Relaxed structures from a DFT study of B on O's site in Ga2O3 (C2/m)

They can include metastable forms and reference structures, such as a clean host or a free molecule. Learned potentials proposed many of the starting structures, and made any amorphous part.

A periodic cell (BGa32O47, charge +1), relaxed in r2SCAN:
80
Lattice="7.5168 1.5199 -5.6385 -6.1282 7.5993 -0.0024 4.7396 7.5993 5.6432" pbc="T T T"
O 3.421 6.125 -5.314
Ga 5.309 3.065 -4.625
Ga 5.291 6.114 -4.623
O 7.186 3.025 -4.238
O 1.062 7.652 -4.245
Ga 8.18 4.539 -3.991
Ga 2.068 6.144 -4.006
Ga 2.222 9.136 -3.988
B 4.337 9.12 -4.029
O 4.914 1.538 -3.492
O 4.897 4.627 -3.461
O 4.746 7.776 -3.372
O 2.567 3.145 -2.29
O 2.421 6.152 -2.194
O 8.725 7.583 -2.173
O 2.565 12.171 -2.225
O 2.114 9.102 -2.088
Ga -0.62 5.962 -1.828
Ga -0.491 9.233 -1.845
Ga 5.363 4.642 -1.69
Ga 5.388 7.654 -1.634
Ga 5.403 10.611 -1.649
O 0.332 4.492 -1.367
O 6.394 6.142 -1.415
O 6.407 12.122 -1.416
O 6.432 9.128 -1.326
O 0.273 10.791 -1.319
Ga 2.269 1.66 -1.2
O 0.027 7.572 -1.166
Ga 2.214 4.607 -1.064
Ga 8.311 6.073 -1.052
Ga 8.337 9.101 -1.034
Ga 2.175 10.673 -1.034
Ga 2.124 7.613 -0.948
O -2.009 5.845 -0.558
O -1.972 9.345 -0.581
O 4.058 4.618 -0.36
O 10.227 9.117 -0.375
O 4.06 10.614 -0.352
O 4.082 13.668 -0.38
O 4.051 7.624 -0.334
O 2.037 2.991 0.335
Ga -1.707 7.611 0.263
O 8.159 10.65 0.34
O 2.015 12.158 0.34
O 2.018 6.08 0.369
O 8.161 7.594 0.366
O 2.025 9.127 0.434
Ga -2.246 10.599 1.008
Ga 3.914 12.149 1.006
Ga 3.94 15.218 0.982
Ga 3.922 6.079 1.054
Ga 3.917 9.109 1.075
O 5.823 12.208 1.327
O -0.332 4.578 1.39
O 5.837 6.074 1.393
O 5.841 9.11 1.427
O -0.374 10.556 1.397
O -0.243 7.574 1.47
Ga 6.795 10.676 1.596
Ga 0.63 12.096 1.582
Ga 0.734 6.045 1.714
Ga 6.851 7.59 1.686
Ga 0.724 9.105 1.726
O 3.534 13.681 2.127
O 3.564 4.521 2.183
O 3.587 7.579 2.232
O 3.605 10.644 2.216
O -2.767 8.935 2.268
O 1.14 12.041 3.345
O 1.216 9.092 3.466
O 1.145 15.178 3.53
Ga 4.076 7.575 3.999
Ga 4.043 10.587 3.995
Ga -2.107 12.131 3.96
O 5.091 9.09 4.314
O -1.067 13.639 4.291
Ga 0.844 13.517 4.448
Ga 0.804 10.588 4.585
O 2.695 10.623 5.28

A periodic cell (BGa32O47, charge +3), relaxed in r2SCAN:
80
Lattice="7.5168 1.5199 -5.6385 -6.1282 7.5993 -0.0024 4.7396 7.5993 5.6432" pbc="T T T"
O 3.498 5.959 -5.258
Ga 5.311 3.119 -4.686
Ga 5.39 6.063 -4.597
O 1.487 7.691 -4.551
O 7.24 3.049 -4.383
Ga 8.262 4.522 -3.983
Ga 2.291 6.007 -3.888
O 4.963 7.606 -3.479
O 4.978 4.55 -3.446
O -0.765 9.052 -3.432
Ga 1.224 9.186 -3.317
O 2.684 3.107 -2.261
O 8.717 7.604 -2.164
O 2.561 12.142 -2.196
O 2.638 6.134 -2.142
O 2.592 9.146 -2.147
Ga 5.437 4.519 -1.675
Ga -0.544 6.097 -1.681
Ga 5.409 7.585 -1.681
Ga 5.281 13.602 -1.691
Ga 5.428 10.645 -1.65
O 0.402 7.672 -1.508
Ga -0.827 9.07 -1.52
O 0.297 10.549 -1.468
O 0.384 4.561 -1.386
O 6.387 6.062 -1.355
O 6.41 9.114 -1.43
O 6.413 12.189 -1.403
Ga 2.182 1.656 -1.187
Ga 8.271 6.064 -1.066
Ga 2.273 4.587 -1.022
Ga 8.276 9.142 -1.048
Ga 2.245 10.671 -0.967
Ga 2.281 7.638 -0.948
O 4.134 4.525 -0.333
O -1.875 6.147 -0.338
O 4.141 7.625 -0.324
O -2.157 8.989 -0.285
O 10.174 9.127 -0.328
O 4.125 10.69 -0.326
O 4.035 13.683 -0.325
B 6.9 15.466 -0.118
O 2.054 3.003 0.31
O 2.074 6.085 0.348
O 8.102 7.625 0.354
O 2.07 9.165 0.381
O 8.175 10.625 0.362
O 2.02 12.178 0.367
Ga 3.944 6.088 1.034
Ga 3.946 9.172 1.046
Ga 3.784 15.166 0.952
Ga -2.213 10.638 1.077
Ga 3.941 12.186 1.07
Ga -1.993 7.593 1.176
O -0.145 7.614 1.341
O -0.236 4.55 1.391
O 5.824 9.178 1.389
O -0.291 10.638 1.354
O 5.86 12.236 1.401
O 5.799 6.1 1.488
Ga 6.767 7.64 1.643
Ga 6.826 10.694 1.63
Ga 0.787 6.051 1.694
Ga 0.774 9.167 1.708
Ga 0.687 12.175 1.671
O 3.507 4.566 2.187
O 3.511 7.627 2.157
O -2.558 9.095 2.201
O 3.567 10.684 2.214
O 3.65 13.741 2.206
O 1.198 12.241 3.443
O 1.319 15.347 3.365
O 1.214 9.157 3.476
Ga 3.852 7.719 3.908
Ga 4.074 10.681 3.966
O 5.043 9.107 4.213
O -1.367 13.707 4.359
Ga 1.154 13.815 4.503
Ga 0.815 10.695 4.587
O 2.744 10.673 5.26

A periodic cell (BGa32O47, charge -2, atomic moments summing to 0.7 μB), relaxed in r2SCAN:
80
Lattice="7.5168 1.5199 -5.6385 -6.1282 7.5993 -0.0024 4.7396 7.5993 5.6432" pbc="T T T"
O 3.423 5.967 -5.242
Ga 5.297 3.047 -4.593
Ga 5.316 6.077 -4.606
O 7.144 3.059 -4.169
O 0.975 7.54 -4.156
Ga 8.249 4.51 -3.993
Ga 2.081 6.091 -3.983
Ga 2.06 9.091 -3.949
O 4.942 1.526 -3.451
O 4.915 4.56 -3.428
O 5.025 7.528 -3.379
O 2.578 3.038 -2.218
O 2.555 6.081 -2.198
O 8.684 7.601 -2.241
O 2.602 12.148 -2.211
O 2.469 9.111 -2.122
Ga 5.417 4.568 -1.673
Ga -0.709 6.055 -1.692
Ga -0.644 9.143 -1.705
Ga 5.426 7.578 -1.624
Ga 5.451 10.644 -1.612
O 0.323 4.544 -1.418
O 6.443 6.065 -1.356
O 0.269 7.584 -1.366
O 0.319 10.681 -1.374
O 6.425 9.105 -1.348
O 6.417 12.176 -1.315
Ga 2.317 1.458 -1.1
Ga 2.21 4.549 -1.05
Ga 8.342 6.072 -1.082
Ga 8.351 9.118 -1.07
Ga 2.175 7.587 -1.029
Ga 2.199 10.645 -1.03
O 4.091 4.62 -0.366
O -1.941 5.913 -0.364
O 10.223 9.114 -0.363
O -1.919 9.315 -0.409
O 4.073 13.658 -0.367
O 4.078 7.61 -0.335
O 4.083 10.632 -0.336
O 2.051 3.095 0.349
B -4.085 7.549 0.345
O 8.167 7.599 0.293
O 2.033 12.164 0.349
O 2.009 6.104 0.354
O 2.009 9.122 0.405
O 8.154 10.61 0.359
Ga -2.185 10.663 1.006
Ga 3.918 12.152 1.043
Ga 3.9 6.098 1.065
Ga -2.256 7.643 1.109
Ga 3.884 9.123 1.078
Ga 3.88 15.185 1.056
O 5.822 6.099 1.341
O 5.801 9.146 1.344
O -0.28 4.511 1.387
O -0.331 7.612 1.39
O -0.276 10.703 1.394
O 5.813 12.153 1.397
Ga 0.646 6.07 1.631
Ga 6.814 7.63 1.579
Ga 0.647 9.143 1.671
Ga 6.826 10.645 1.669
Ga 0.724 12.209 1.682
O 3.525 4.562 2.167
O 3.554 7.612 2.223
O 3.532 10.651 2.216
O 3.507 13.642 2.19
O -2.449 9.236 2.27
O 1.339 15.226 3.246
O 1.132 9.139 3.444
O 1.16 12.182 3.455
Ga -2.144 12.122 3.935
Ga 4.08 7.595 4.008
Ga 4.045 10.634 3.985
O -1.155 13.62 4.127
O 5.055 9.13 4.202
Ga 0.808 10.664 4.623
Ga 0.807 13.75 4.558
O 2.707 10.594 5.278

A periodic cell (BGa32O47, atomic moments summing to 0.7 μB), relaxed in r2SCAN:
80
Lattice="7.5168 1.5199 -5.6385 -6.1282 7.5993 -0.0024 4.7396 7.5993 5.6432" pbc="T T T"
O 3.426 6.059 -5.304
Ga 5.245 3.058 -4.588
Ga 5.32 6.072 -4.612
O 7.072 3.099 -4.107
O 0.946 7.536 -4.097
Ga 8.225 4.522 -3.991
Ga 2.109 6.114 -3.983
Ga 1.902 9.118 -3.843
O 4.965 7.64 -3.501
O 4.903 1.52 -3.433
O 4.862 4.597 -3.434
O 2.584 3.048 -2.221
O 2.583 6.098 -2.2
O 8.725 7.593 -2.212
O 2.596 12.15 -2.217
O 2.504 9.125 -2.109
Ga 5.422 4.569 -1.688
Ga -0.645 6.07 -1.725
Ga 5.409 7.608 -1.705
Ga -0.654 9.129 -1.696
Ga 5.401 10.629 -1.697
O 0.331 4.548 -1.4
O 6.424 6.093 -1.423
O 6.419 9.119 -1.402
O 6.413 12.141 -1.397
O 0.296 7.596 -1.327
O 0.292 10.664 -1.342
Ga 2.279 1.532 -1.104
Ga 2.231 4.568 -1.053
Ga 8.34 6.071 -1.077
Ga 8.329 9.111 -1.062
Ga 2.208 7.595 -1.008
Ga 2.2 10.658 -1.018
O 4.11 4.562 -0.355
O -1.95 6.055 -0.381
O 4.111 7.604 -0.356
O -1.962 9.135 -0.369
O 4.102 10.648 -0.356
O 4.092 13.678 -0.36
O 10.212 9.117 -0.341
O 8.144 7.596 0.313
O 8.139 10.632 0.344
O 2.033 12.162 0.339
O 2.053 3.072 0.353
O 2.057 6.074 0.351
B -4.291 7.603 0.375
O 2.058 9.129 0.394
Ga 3.937 6.078 1.042
Ga -2.031 7.596 0.963
Ga 3.932 9.126 1.048
Ga -2.194 10.644 1.034
Ga 3.932 12.163 1.036
Ga 3.86 15.181 1.044
O -0.287 4.542 1.373
O 5.836 6.074 1.361
O -0.213 7.594 1.404
O 5.829 9.134 1.371
O -0.289 10.631 1.401
O 5.838 12.187 1.374
Ga 6.815 7.606 1.616
Ga 0.708 12.159 1.649
Ga 0.737 6.041 1.66
Ga 0.742 9.136 1.691
Ga 6.813 10.66 1.656
O -2.555 9.074 2.144
O 3.591 4.563 2.21
O 3.587 7.597 2.205
O 3.585 10.645 2.208
O 3.475 13.645 2.199
O 1.173 12.142 3.425
O 1.233 15.201 3.354
O 1.204 9.12 3.457
Ga 4.024 7.6 3.986
Ga 4.044 10.637 3.987
Ga -2.075 12.164 3.987
O 5.042 9.11 4.296
O -1.08 13.694 4.303
Ga 0.903 13.67 4.533
Ga 0.803 10.633 4.598
O 2.702 10.642 5.286

A periodic cell (BGa32O47, atomic moments summing to 2.2 μB), relaxed in r2SCAN:
80
Lattice="7.5168 1.5199 -5.6385 -6.1282 7.5993 -0.0024 4.7396 7.5993 5.6432" pbc="T T T"
O 3.425 6.045 -5.296
Ga 5.276 3.046 -4.59
Ga 5.318 6.069 -4.6
O 7.151 3.067 -4.198
O 1.018 7.57 -4.193
Ga 8.236 4.538 -3.989
Ga 2.101 6.095 -3.986
Ga 1.98 9.119 -3.885
O 4.93 1.52 -3.434
O 4.915 4.568 -3.434
O 5.006 7.57 -3.419
O 2.586 3.078 -2.237
O 2.57 6.103 -2.206
O 8.707 7.589 -2.211
O 2.59 12.148 -2.215
O 2.538 9.121 -2.144
Ga 5.424 4.558 -1.674
Ga -0.683 6.084 -1.689
Ga -0.686 9.124 -1.675
Ga 5.435 7.586 -1.641
Ga 5.435 10.635 -1.645
O 0.31 4.564 -1.396
O 6.436 6.066 -1.368
O 0.296 7.603 -1.357
O 6.431 9.111 -1.369
O 0.301 10.646 -1.37
O 6.423 12.161 -1.365
Ga 2.224 1.584 -1.131
Ga 2.216 4.585 -1.052
Ga 8.342 6.07 -1.064
Ga 8.344 9.109 -1.061
Ga 2.205 7.6 -1.017
Ga 2.207 10.65 -1.026
O 4.101 4.574 -0.357
O -2.002 6.039 -0.369
O -2.009 9.158 -0.368
O 4.087 13.678 -0.356
O 4.101 7.602 -0.337
O 10.226 9.118 -0.344
O 4.099 10.64 -0.344
O 2.041 3.077 0.335
O 2.041 6.085 0.35
B -4.126 7.601 0.339
O 8.156 7.6 0.333
O 8.152 10.626 0.344
O 2.037 12.162 0.339
O 2.039 9.125 0.377
Ga -2.202 10.644 1.029
Ga 3.923 12.164 1.042
Ga 3.886 15.191 1.047
Ga 3.924 6.084 1.055
Ga -2.124 7.595 1.092
Ga 3.917 9.125 1.065
O -0.285 4.54 1.369
O 5.833 6.079 1.377
O -0.259 7.592 1.386
O 5.826 9.132 1.379
O -0.293 10.643 1.371
O 5.827 12.178 1.375
Ga 6.821 7.607 1.631
Ga 6.816 10.658 1.643
Ga 0.704 12.159 1.637
Ga 0.715 6.054 1.658
Ga 0.709 9.131 1.671
O 3.555 4.557 2.192
O 3.57 7.601 2.215
O -2.513 9.141 2.216
O 3.551 10.655 2.201
O 3.519 13.669 2.202
O 1.18 9.116 3.44
O 1.189 12.125 3.409
O 1.223 15.201 3.387
Ga 4.054 7.602 3.992
Ga 4.016 10.662 3.974
Ga -2.112 12.145 3.964
O 5.027 9.149 4.224
O -1.1 13.656 4.225
Ga 0.838 13.621 4.516
Ga 0.809 10.623 4.597
O 2.697 10.633 5.288

A periodic cell (BGa32O47, charge +2, atomic moments summing to 0.8 μB), relaxed in r2SCAN:
80
Lattice="7.5168 1.5199 -5.6385 -6.1282 7.5993 -0.0024 4.7396 7.5993 5.6432" pbc="T T T"
O 3.429 6.138 -5.313
Ga 5.302 6.073 -4.653
Ga 5.311 3.057 -4.629
O 7.196 3.027 -4.253
O 1.069 7.648 -4.262
Ga 8.18 4.551 -3.994
Ga 2.064 6.131 -4.013
Ga 2.187 9.133 -4.007
B 4.319 9.117 -3.896
O 4.909 1.533 -3.491
O 4.909 4.621 -3.467
O 4.771 7.836 -3.359
O 2.581 3.141 -2.279
O 2.428 6.156 -2.203
O 8.746 7.58 -2.164
O 2.566 12.163 -2.229
O 2.163 9.1 -2.115
Ga -0.642 5.97 -1.821
Ga -0.528 9.227 -1.84
Ga 5.38 4.639 -1.699
Ga 5.428 7.658 -1.603
Ga 5.432 10.617 -1.625
O 0.31 4.5 -1.365
O 6.408 6.135 -1.421
O 6.414 12.137 -1.43
O 6.457 9.135 -1.312
O 0.261 10.765 -1.316
Ga 2.232 1.661 -1.204
Ga 2.202 4.615 -1.077
O 0.024 7.58 -1.148
Ga 8.32 6.068 -1.045
Ga 2.143 7.616 -0.961
Ga 8.356 9.104 -1.03
Ga 2.177 10.667 -1.041
O -2.033 5.932 -0.501
O -2.008 9.269 -0.523
O 4.062 4.609 -0.373
O 10.231 9.119 -0.366
O 4.069 10.61 -0.361
O 4.083 13.66 -0.372
O 4.065 7.622 -0.341
O 2.038 2.988 0.336
Ga -1.598 7.612 0.285
O 8.167 10.659 0.339
O 2.014 12.148 0.335
O 2.023 6.082 0.356
O 8.163 7.59 0.368
O 2.027 9.124 0.41
Ga 3.93 6.087 1.046
Ga -2.235 10.657 0.968
Ga 3.915 12.146 1.005
Ga 3.936 15.21 0.981
Ga 3.927 9.112 1.067
O 5.824 12.197 1.327
O -0.333 4.593 1.39
O 5.839 6.073 1.395
O 5.846 9.11 1.437
O -0.378 10.554 1.4
O -0.229 7.578 1.517
Ga 6.807 10.673 1.6
Ga 0.636 12.096 1.584
Ga 0.768 6.039 1.725
Ga 6.855 7.589 1.69
Ga 0.755 9.124 1.728
O 3.533 13.681 2.133
O 3.549 4.529 2.174
O 3.571 7.582 2.218
O 3.588 10.641 2.202
O -2.745 8.872 2.273
O 1.168 12.051 3.348
O 1.236 9.099 3.469
O 1.137 15.18 3.542
Ga 4.057 7.574 3.983
Ga 4.034 10.587 3.974
Ga -2.125 12.134 3.952
O 5.071 9.089 4.31
O -1.085 13.64 4.282
Ga 0.81 13.519 4.437
Ga 0.806 10.592 4.581
O 2.699 10.642 5.275

A periodic cell (BGa32O47, charge -1), relaxed in r2SCAN:
80
Lattice="7.5168 1.5199 -5.6385 -6.1282 7.5993 -0.0024 4.7396 7.5993 5.6432" pbc="T T T"
O 3.398 6.092 -5.332
Ga 5.307 3.059 -4.577
Ga 5.297 6.095 -4.602
O 7.212 3.069 -4.271
O 1.085 7.599 -4.236
Ga 8.214 4.586 -3.978
Ga 2.103 6.083 -3.999
Ga 2.058 9.137 -3.98
O 4.745 7.54 -3.496
O 4.98 1.513 -3.412
O 4.941 4.572 -3.425
O 2.535 3.014 -2.233
O 2.477 6.059 -2.201
O 9.063 7.438 -2.205
O 2.486 9.105 -2.203
O 2.545 12.153 -2.207
B 6.735 9.125 -2.082
Ga 5.429 4.551 -1.662
Ga 5.489 7.631 -1.726
Ga 5.487 10.617 -1.734
Ga -0.707 6.069 -1.63
Ga -0.702 9.107 -1.635
O 0.251 4.53 -1.356
O 0.289 10.627 -1.356
O 6.417 12.232 -1.404
O 6.432 6.029 -1.34
O 0.255 7.59 -1.199
Ga 2.155 1.521 -1.066
Ga 2.161 4.537 -1.065
Ga 2.204 7.585 -1.05
Ga 2.215 10.638 -1.055
Ga 8.337 6.071 -1.029
Ga 8.414 9.124 -1.043
O 4.063 4.539 -0.387
O 4.093 7.561 -0.401
O 4.099 10.638 -0.401
O -2.016 3.095 -0.309
O -2.051 6.134 -0.331
O -2.059 9.095 -0.349
O 10.241 9.125 -0.319
O 4.113 13.64 -0.309
O 1.985 3.057 0.306
O -4.177 7.609 0.303
O 2.005 6.091 0.366
O 8.207 7.539 0.388
O 2.026 9.089 0.364
O 8.202 10.694 0.375
O 2.042 12.126 0.366
Ga 3.93 6.069 0.996
Ga 3.957 9.112 0.969
Ga -2.225 10.627 1.011
Ga 3.954 12.152 1.023
Ga -2.351 7.6 1.089
Ga 3.926 15.177 1.067
O 5.892 9.101 1.186
O -0.301 4.615 1.431
O 5.827 6.055 1.372
O -0.295 10.593 1.385
O 5.855 12.158 1.369
Ga 6.83 7.572 1.631
Ga 6.832 10.632 1.63
Ga 0.693 12.137 1.657
Ga 0.797 6.049 1.783
Ga 0.801 9.16 1.766
O -0.367 7.606 1.939
O 3.591 4.547 2.147
O 3.603 7.605 2.148
O -2.763 9.178 2.126
O 3.658 10.629 2.146
O 3.6 13.666 2.237
O 1.539 9.311 3.422
O 1.209 12.19 3.42
O 1.138 15.208 3.411
Ga 3.989 7.598 3.94
Ga 3.96 10.623 3.949
Ga -2.158 12.177 3.94
O 4.994 9.118 4.213
O -1.136 13.689 4.245
Ga 0.797 10.661 4.593
Ga 0.778 13.683 4.569

A periodic cell (BGa32O47, charge +1), relaxed in r2SCAN:
80
Lattice="7.5168 1.5199 -5.6385 -6.1282 7.5993 -0.0024 4.7396 7.5993 5.6432" pbc="T T T"
O 3.405 6.136 -5.245
Ga 5.245 2.997 -4.609
Ga 5.332 6.074 -4.559
O 7.165 2.963 -4.265
O 1.069 7.595 -4.268
Ga 2.047 6.072 -3.96
Ga 2.08 9.086 -3.998
Ga 8.207 4.432 -3.942
O 4.919 4.543 -3.462
O 4.902 1.502 -3.415
O 5.172 7.6 -3.445
O 2.545 2.997 -2.161
O 2.598 6.08 -2.218
O 8.859 7.422 -2.21
O 2.668 9.209 -2.225
O 2.57 12.062 -2.174
Ga 4.623 9.882 -1.835
Ga 5.417 4.638 -1.711
Ga -0.651 6.071 -1.654
Ga -0.693 9.109 -1.662
Ga 5.763 7.869 -1.59
O 6.458 12.229 -1.597
O 0.313 4.525 -1.383
O 6.441 6.107 -1.354
O 0.36 7.61 -1.427
O 0.216 10.671 -1.327
Ga 2.197 4.552 -1.078
Ga 2.276 7.577 -1.061
Ga 2.174 1.481 -0.989
Ga 8.337 6.017 -1.01
Ga 8.009 8.905 -0.925
Ga 2.054 10.686 -0.91
O 4.088 4.537 -0.4
O -1.989 6.067 -0.364
O 10.046 9.122 -0.355
O -1.982 9.079 -0.296
O 3.998 10.693 -0.269
O 4.095 13.625 -0.318
O 4.117 7.552 -0.226
O 2.036 6.005 0.32
O 2.041 9.104 0.264
O 2.05 2.928 0.406
O -4.018 7.605 0.438
O 8.094 10.7 0.364
O 1.966 12.155 0.414
O 8.173 7.432 0.496
Ga -2.196 10.7 0.903
Ga 3.905 6.056 0.987
Ga -1.974 7.524 0.975
Ga 3.983 9.155 1.006
Ga 3.917 12.15 1.077
Ga 3.893 15.171 1.082
O -0.283 4.401 1.321
O -0.075 7.45 1.375
O 5.843 9.088 1.4
O 5.834 12.144 1.365
O 5.759 6.074 1.491
O -0.355 10.665 1.587
Ga 0.762 5.835 1.698
Ga 6.817 7.555 1.744
Ga 6.818 10.634 1.706
Ga 1.343 8.545 1.838
Ga 0.701 12.179 1.763
O 3.493 4.568 2.137
O 3.515 10.605 2.232
O 3.595 13.644 2.238
O 3.143 7.79 2.281
O -1.985 9.256 2.353
B -0.737 9.947 2.839
O 0.536 9.277 3.296
O 1.209 12.192 3.515
O 1.175 15.194 3.503
Ga -2.208 12.173 3.924
Ga 3.888 7.594 4.026
Ga 4.038 10.617 3.994
O -1.178 13.702 4.235
O 4.993 9.06 4.268
Ga 0.788 13.699 4.637
Ga 0.783 10.726 4.754
O 2.662 10.585 5.259

A periodic cell (BGa32O47, charge +3), relaxed in r2SCAN:
80
Lattice="7.5168 1.5199 -5.6385 -6.1282 7.5993 -0.0024 4.7396 7.5993 5.6432" pbc="T T T"
O 3.422 6.131 -5.222
Ga 5.261 2.992 -4.631
Ga 5.333 6.099 -4.501
O 1.06 7.59 -4.259
O 7.161 2.976 -4.209
Ga 8.188 4.463 -3.974
Ga 2.046 6.069 -3.956
Ga 2.063 9.082 -4.028
O 4.911 4.538 -3.471
O 4.882 1.501 -3.441
O 5.099 7.662 -3.355
O 2.757 9.233 -2.26
O 2.573 3.002 -2.151
O 2.611 6.057 -2.222
O 8.761 7.521 -2.179
O 2.761 11.907 -2.212
Ga 4.171 10.508 -2.025
Ga 5.389 4.628 -1.719
Ga -0.641 6.071 -1.659
Ga -0.741 9.074 -1.692
Ga 5.779 7.822 -1.556
O 0.384 7.62 -1.451
O 6.451 12.184 -1.534
O 0.311 4.523 -1.364
O 6.505 6.038 -1.404
O 0.17 10.643 -1.315
Ga 2.198 4.55 -1.066
Ga 2.324 7.541 -1.083
Ga 2.168 1.488 -1.001
Ga 8.351 6.064 -0.976
Ga 8.016 8.972 -0.954
Ga 1.942 10.664 -0.834
O 4.109 4.557 -0.373
O 4.18 7.607 -0.357
O 10.067 9.124 -0.394
O -1.993 6.032 -0.349
O -1.976 9.088 -0.26
O 4.079 13.605 -0.342
O 4.072 10.616 -0.232
O 2.069 9.079 0.237
O 2.076 6.029 0.328
O 8.083 10.635 0.329
O 2.062 2.939 0.422
O 8.154 7.503 0.437
O -4.018 7.615 0.437
O 1.972 12.128 0.404
Ga -2.185 10.71 0.882
Ga 3.933 6.103 1.034
Ga -2.06 7.481 0.96
Ga 4.017 9.093 1.038
Ga 3.94 12.122 1.104
Ga 3.89 15.181 1.064
O -0.174 7.461 1.285
O -0.269 4.467 1.406
O 5.814 6.048 1.443
O 5.879 9.076 1.417
O 5.844 12.135 1.367
Ga 0.92 8.871 1.574
O -0.286 10.514 1.645
Ga 0.789 5.937 1.687
Ga 6.83 10.623 1.716
Ga 6.84 7.55 1.758
Ga 0.708 12.16 1.777
O 3.579 4.525 2.162
O 3.401 7.642 2.201
O 3.502 10.576 2.229
O 3.571 13.645 2.225
O -1.991 9.172 2.436
B -0.766 9.85 2.986
O 0.488 9.116 3.359
O 1.187 12.137 3.523
O 1.211 15.18 3.515
Ga 3.934 7.588 3.989
Ga 4.035 10.611 3.994
Ga -2.15 12.187 3.957
O 5.004 9.069 4.304
O -1.134 13.691 4.275
Ga 0.804 13.677 4.632
Ga 0.81 10.717 4.803
O 2.675 10.575 5.278

A periodic cell (BGa32O47, atomic moments summing to 0.7 μB), relaxed in r2SCAN:
80
Lattice="7.5168 1.5199 -5.6385 -6.1282 7.5993 -0.0024 4.7396 7.5993 5.6432" pbc="T T T"
O 3.421 6.111 -5.3
Ga 5.34 3.074 -4.575
Ga 5.313 6.091 -4.596
O 7.237 3.051 -4.296
O 1.096 7.608 -4.267
Ga 8.21 4.582 -3.975
Ga 2.083 6.083 -3.999
Ga 2.089 9.128 -3.978
O 4.961 1.522 -3.444
O 4.989 4.598 -3.416
O 4.909 7.607 -3.443
O 2.519 3.001 -2.227
O 2.519 6.064 -2.218
O 8.814 7.562 -2.218
O 2.517 9.118 -2.199
O 2.531 12.166 -2.204
Ga 5.38 7.691 -1.668
Ga -0.724 9.13 -1.67
Ga 5.389 10.557 -1.67
Ga 5.433 4.612 -1.646
Ga -0.693 6.061 -1.645
O 0.299 4.54 -1.371
O 6.415 6.136 -1.387
O 0.261 10.656 -1.383
O 6.428 12.119 -1.441
O 0.254 7.605 -1.322
Ga 2.156 7.581 -1.057
Ga 8.396 9.135 -1.119
Ga 2.184 1.512 -1.027
Ga 2.188 4.551 -1.05
Ga 8.333 6.084 -1.032
Ga 2.152 10.654 -1.049
B 6.452 9.117 -0.611
O 4.065 4.556 -0.372
O -2.046 6.104 -0.359
O 3.998 7.563 -0.354
O -2.053 9.114 -0.358
O 10.21 9.12 -0.351
O 4.006 10.651 -0.36
O 4.122 13.628 -0.356
O 2.021 3.035 0.342
O -4.112 7.6 0.332
O 1.968 9.11 0.349
O 2.001 6.071 0.357
O 8.27 10.846 0.442
O 2.011 12.134 0.369
O 8.261 7.391 0.455
O 6.051 9.11 0.842
Ga 3.894 6.074 1.032
Ga -2.222 7.595 1.032
Ga 3.823 9.109 0.972
Ga -2.225 10.636 1.044
Ga 3.924 12.146 1.022
Ga 3.944 15.17 1.065
O 5.844 12.151 1.336
O -0.301 4.579 1.372
O 5.805 6.069 1.361
O -0.326 10.635 1.359
O -0.334 7.596 1.522
Ga 6.895 7.511 1.645
Ga 6.912 10.703 1.642
Ga 0.705 6.075 1.69
Ga 0.673 9.131 1.682
Ga 0.675 12.147 1.658
O 3.55 4.556 2.188
O 3.648 7.629 2.179
O -2.607 9.112 2.192
O 3.686 10.592 2.171
O 3.626 13.635 2.228
O 1.296 9.181 3.403
O 1.18 12.17 3.423
O 1.132 15.215 3.414
Ga 4.028 7.582 3.979
Ga 4.043 10.624 3.971
Ga -2.092 12.12 3.96
O 5.042 9.1 4.211
O -1.108 13.659 4.249
Ga 0.821 10.649 4.596
Ga 0.798 13.674 4.591
O 2.739 10.689 5.281

A periodic cell (BGa32O47, charge +2, atomic moments summing to 0.8 μB), relaxed in r2SCAN:
80
Lattice="7.5168 1.5199 -5.6385 -6.1282 7.5993 -0.0024 4.7396 7.5993 5.6432" pbc="T T T"
O 3.406 6.122 -5.243
Ga 5.273 2.997 -4.6
Ga 5.321 6.067 -4.559
O 1.082 7.603 -4.262
O 7.185 2.954 -4.244
Ga 2.045 6.071 -3.956
Ga 2.115 9.084 -3.99
Ga 8.208 4.441 -3.943
O 4.915 4.532 -3.461
O 4.903 1.502 -3.423
O 5.133 7.602 -3.438
O 2.545 2.995 -2.17
O 2.605 6.071 -2.215
O 8.702 7.529 -2.187
O 2.776 9.223 -2.231
O 2.568 12.096 -2.173
Ga 4.688 9.876 -1.797
Ga 5.412 4.604 -1.707
Ga -0.651 6.074 -1.664
Ga -0.695 9.105 -1.667
Ga 5.673 7.765 -1.584
O 6.463 12.184 -1.58
O 0.309 4.526 -1.388
O 0.37 7.612 -1.45
O 6.429 6.086 -1.342
O 0.236 10.655 -1.329
Ga 2.194 4.541 -1.075
Ga 2.272 7.567 -1.07
Ga 2.18 1.478 -1.001
Ga 8.329 6.032 -1.011
Ga 8.101 8.979 -0.904
Ga 2.078 10.696 -0.93
O 4.09 4.527 -0.388
O -1.991 6.052 -0.37
O 10.07 9.127 -0.369
O -1.982 9.085 -0.294
O 4.023 10.679 -0.278
O 4.08 13.648 -0.333
O 4.11 7.539 -0.249
O 2.057 9.105 0.243
O 2.033 6.001 0.329
O 8.085 10.654 0.344
O 2.048 2.927 0.406
O 8.144 7.495 0.449
O -4.008 7.6 0.423
O 1.972 12.154 0.415
Ga -2.208 10.692 0.913
Ga 3.896 6.046 0.996
Ga -1.999 7.515 0.951
Ga 3.975 9.149 1.023
Ga 3.911 12.154 1.083
Ga 3.903 15.179 1.076
O -0.298 4.406 1.333
O -0.104 7.464 1.322
O 5.835 9.076 1.386
O 5.829 12.144 1.351
O 5.758 6.056 1.482
O -0.357 10.612 1.614
Ga 0.726 5.859 1.675
Ga 6.811 7.545 1.74
Ga 6.803 10.625 1.702
Ga 1.314 8.554 1.792
Ga 0.692 12.152 1.759
O 3.482 4.558 2.161
O 3.51 10.605 2.229
O 3.578 13.659 2.225
O 3.144 7.772 2.265
O -1.998 9.208 2.385
B -0.743 9.896 2.86
O 0.521 9.182 3.319
O 1.2 12.164 3.511
O 1.18 15.185 3.493
Ga -2.182 12.149 3.939
Ga 3.916 7.589 4.007
Ga 4.036 10.615 3.994
O -1.168 13.687 4.233
O 4.999 9.061 4.263
Ga 0.792 13.687 4.623
Ga 0.785 10.722 4.765
O 2.661 10.565 5.263
